Relaxed structures: MoRuN2

The amount of Sn in MoRuN2 was varied, by putting it in place of one Mo atom in cells of 32 and 16 atoms. In each cell the atoms and the lattice relaxed.

Sn substituting for Mo in MoRuN2 (P63/mmc), 12.5% Sn, relaxed in PBE (GPAW):
{"group": "P-6m2", "cell": {"a": 5.807, "c": 11.34}, "sites": [["Mo", "1b", 0, 0, 0.5], ["Mo", "3j", 0.5057, 0.0113, 0], ["Mo", "3k", 0.5002, 0.0005, 0.5], ["N", "2h", "1/3", "2/3", 0.3882], ["N", "2i", "2/3", "1/3", 0.1134], ["N", "6n", 0.1725, 0.345, 0.1442], ["N", "6n", 0.3342, 0.1671, 0.3876], ["Ru", "2g", 0, 0, 0.244], ["Ru", "6n", 0.0014, 0.5007, 0.2475], ["Sn", "1a", 0, 0, 0]]}

Sn substituting for Mo in MoRuN2 (P63/mmc), 25% Sn, relaxed in PBE (GPAW):
16
Lattice="2.9103 0 0 -1.4552 2.5204 0 0 0 23.5996" pbc="T T T"
N -0.012 1.579 0.659
Sn -0.012 1.579 2.963
N -0.012 1.579 5.267
Ru 1.443 2.419 6.34
N 1.443 0.739 7.999
Mo 1.443 2.419 9.242
N 1.443 0.739 10.578
Ru 1.443 2.419 11.965
N -0.012 1.579 13.465
Mo 1.443 2.419 14.763
N -0.012 1.579 16.06
Ru 1.443 2.419 17.561
N 1.443 0.739 18.947
Mo 1.443 2.419 20.284
N 1.443 0.739 21.527
Ru 1.443 2.419 23.185
